LuCu2Si (Cmcm)

LuCu2Si was derived from YCu2Si (Cmcm) by replacing Y by Lu.

r2SCAN: meta-GGA DFT (VASP), gave the structure
PET-OMAD-S: machine-learned potential, relaxed for itself

Computing times, on virtual CPUs of a shared Intel Xeon server
Method | k-points | One run
r2SCAN (VASP) | 11×11×6 | not given
r2SCAN (GPAW) | 11×11×6 | 9 min on 8 CPUs
PET-OMAD-S | n/a | under 1 s on 1 CPU
One run is the wall time to compute the 8-atom cell from scratch, at fixed geometry with those k-points, plus any analysis of its bands, orbitals and charges, which differs between methods.

The density of states is a broadened average over interpolated bands, and can be 20% or more from the value at the Fermi level itself.

The crystal is orthorhombic (Cmcm). Its primitive cell in JSON:
{"lattice_angstrom": [[1.9653, -4.894, 0.0], [1.9653, 4.894, 0.0], [0.0, 0.0, 6.4303]], "species": ["Si", "Si", "Cu", "Cu", "Cu", "Cu", "Lu", "Lu"], "fractional": [[0.212, 0.788, 0.25], [0.788, 0.212, 0.75], [0.6349, 0.3651, 0.0573], [0.3651, 0.6349, 0.9427], [0.3651, 0.6349, 0.5573], [0.6349, 0.3651, 0.4427], [0.9251, 0.0749, 0.25], [0.0749, 0.9251, 0.75]]}

At 0 K, PET-OMAD-S finds it unstable, with imaginary vibration at the zone centre (down to 65i cm⁻¹).

Formation energy (eV/atom): r2SCAN gives −0.465, PET-OMAD-S gives −0.452
Volume per atom (Å³): r2SCAN gives 15.46, PET-OMAD-S gives 15.13
Density of states at E_F (states/eV per atom): r2SCAN gives 0.38

It has no band gap in r2SCAN.